Tetragonal Fe6CoPt5 from first principles

This crystal was built from Fe6CoNi5 (P4/mmm; itself made from NiFe by substitution) by replacing Ni by Pt.

Quantum ESPRESSO relaxed the cell in PBEsol, with GBRV 1.5 ultrasoft PBEsol pseudopotentials, cutoffs of 45 Ry for the orbitals and 360 Ry for the density, and Gaussian smearing of 0.1 eV. That geometry also served for LDA (VASP). A copy was also relaxed with the machine-learned potential MACE-MPA-0.

Computing times, on virtual CPUs of a shared server
Method | k-points | One run
PBEsol (Quantum ESPRESSO) | 9×9×3 | 5 min on 16 CPUs
LDA (VASP) | 9×9×3 | not given
MACE-MPA-0 | n/a | under 1 s on 1 CPU
One run is the wall time to compute the 12-atom cell from scratch, at fixed geometry with those k-points, plus any analysis of its bands, orbitals and charges, which differs between methods.

The density of states is a broadened average over interpolated bands, and can be 20% or more from the value at the Fermi level itself. The spins were started parallel, and another order may lie lower.

The crystal is tetragonal, P4/mmm (No. 123), with a = 3.766 Å, c = 10.987 Å. Its sites are Fe 4i (0, 1/2, 0.3406), 2f (0, 1/2, 0); Co 1b (0, 0, 1/2); Pt 1d (1/2, 1/2, 1/2), 2h (1/2, 1/2, 0.1703), 2g (0, 0, 0.1700).

Property | Method and value
Formation energy (eV/atom) | PBEsol gives −0.173, MACE-MPA-0 gives −0.192
Spin moment per atom (μB) | PBEsol gives 1.67, LDA gives 1.62
Volume per atom (Å³) | PBEsol gives 12.98, MACE-MPA-0 gives 13.67
Bulk modulus (GPa) | MACE-MPA-0 gives 217
Density of states within 0.4 eV of E_F (states/eV per atom) | PBEsol gives 0.82, LDA gives 0.99

It has no band gap in PBEsol, and the states at the Fermi level are mainly Fe d.

At 0 K, MACE-MPA-0 finds no imaginary vibration in a supercell of 48 atoms.